Relaxed structures: NbSn2

Films of NbSn2 with (010) faces were cut to different thicknesses. Each has the bulk's composition, and bare surfaces. The in-plane lattice was held at the bulk's, and all atoms relaxed.

NbSn2 (Fddd), relaxed in PBEsol:
{"group": "Fddd", "origin": 2, "cell": {"a": 5.626, "b": 9.812, "c": 19.058}, "sites": [["Nb", "16g", 0.125, 0.125, 0.2518], ["Sn", "16f", 0.125, 0.294, 0.125], ["Sn", "16g", 0.125, 0.125, 0.5425]]}

The (010) surface of NbSn2 (Fddd), 4.9 Å film, relaxed in PBEsol:
12
Lattice="9.9352 0.0002 0 -1.5932 5.396 0 0 0 17.0431" pbc="T T F"
Sn 4.171 2.698 6.918
Sn 1.586 0.6 7.254
Sn 6.756 4.796 7.254
Nb 6.835 1.845 7.374
Nb 1.507 3.551 7.374
Sn 4.968 0 8.334
Sn -0.797 2.698 8.71
Nb 7.272 0.853 9.669
Nb 1.07 4.543 9.669
Sn 2.585 2.098 9.789
Sn 5.757 3.298 9.789
Sn 0 0 10.125

The (010) surface of NbSn2 (Fddd), 7.4 Å film, relaxed in PBEsol:
18
Lattice="9.9352 0.0002 0 -1.5932 5.396 0 0 0 19.4962" pbc="T T F"
Sn 4.171 2.698 6.744
Sn 1.725 0.507 7.169
Sn 6.617 4.89 7.169
Nb 6.835 1.998 7.382
Nb 1.508 3.398 7.382
Sn 4.968 0 8.025
Sn -0.797 2.698 8.915
Nb 7.291 0.686 9.748
Sn 2.565 2.224 9.748
Sn 5.777 3.172 9.748
Nb 1.051 4.71 9.748
Sn 0 0 10.581
Sn 4.968 0 11.471
Nb 2.315 0.663 12.114
Nb 6.027 4.733 12.114
Sn 7.415 2.186 12.327
Sn 0.927 3.21 12.327
Sn 4.171 2.698 12.752

The (010) surface of NbSn2 (Fddd), 9.8 Å film, relaxed in PBEsol:
24
Lattice="9.9352 0.0002 0 -1.5932 5.396 0 0 0 21.9493" pbc="T T F"
Sn 4.171 2.698 6.804
Sn 1.691 0.57 7.238
Sn 6.651 4.827 7.238
Nb 6.861 1.941 7.388
Nb 1.481 3.455 7.388
Sn 4.968 0 8.082
Sn -0.797 2.698 8.879
Nb 7.277 0.747 9.737
Sn 2.678 2.222 9.729
Sn 5.664 3.174 9.729
Nb 1.065 4.649 9.737
Sn 0 0 10.502
Sn 4.968 0 11.447
Nb 2.309 0.747 12.213
Sn 7.646 2.222 12.22
Sn 0.696 3.174 12.22
Nb 6.033 4.649 12.213
Sn 4.171 2.698 13.07
Sn 0 0 13.868
Nb 1.894 1.941 14.562
Nb 6.448 3.455 14.562
Sn 6.659 0.57 14.711
Sn 1.684 4.827 14.711
Sn -0.797 2.698 15.146
